Ga4Al2P3SbAs2 (Cm)

This crystal was derived from Ga4Al2P3As3 (Cm; itself made from GaP by substitution) by replacing 33.3% of the As by Sb in an ordered pattern.

Method
The geometry is from PBE (VASP, 450 eV cutoff) under symmetry constraints. Single-point runs followed with G0W0@PBE (VASP) and SCAN (GPAW). Values from the machine-learned potential MACE-MPA-0 follow a separate relaxation.

Computing times, on virtual CPUs of a shared server
Method | k-points | One run
PBE (VASP) | 6×6×3 | not given
SCAN (GPAW) | 6×6×3 | 18 min on 6 CPUs
HSE06@PBE (GPAW) | 4×4×2 | 3.8 min on 4 CPUs
G0W0@PBE (VASP) | 3×3×1 | not given
MACE-MPA-0 | n/a | under 1 s on 1 CPU
One run is the wall time to compute the 12-atom cell from scratch, at fixed geometry with those k-points, plus any analysis of its bands, orbitals and charges, which differs between methods.

The G0W0@PBE gap is rough, as its k-mesh is coarse. The formation energy's elemental references include orthorhombic P.

Structure
The crystal is monoclinic (Cm). Its primitive cell in POSCAR format:
Ga4Al2P3SbAs2
1.0
-4.0201 0 0
2.01 -2.0415 7.1952
0 9.5953 -0.004
Al P Ga Sb As
2 3 4 1 2
Direct
0.8874 0.7747 0.7738
0.2217 0.4434 0.4438
0.1557 0.3114 0.1826
0.8148 0.6297 0.5175
0.0997 0.1993 0.5684
0.2693 0.5385 0.0506
0.5657 0.1313 0.1081
0.6117 0.2234 0.7114
0.9447 0.8894 0.4132
0.4323 0.8646 0.2393
0.4876 0.9751 0.8411
0.7616 0.5232 0.898

Properties
Property | Method and value
Band gap (eV) | PBE gives 0.63, G0W0@PBE gives 1.28, SCAN gives 0.88
Formation energy (eV/atom) | PBE gives −0.368, MACE-MPA-0 gives −0.386
Volume per atom (Å³) | PBE gives 23.13, MACE-MPA-0 gives 23.16
Bulk modulus (GPa) | MACE-MPA-0 gives 74
Harmonic-mean hole mass (m_e) | PBE gives 0.18, SCAN gives 0.19

In PBE the gap is direct.

Stability
At 0 K, MACE-MPA-0 finds no imaginary vibration in a supercell of 24 atoms.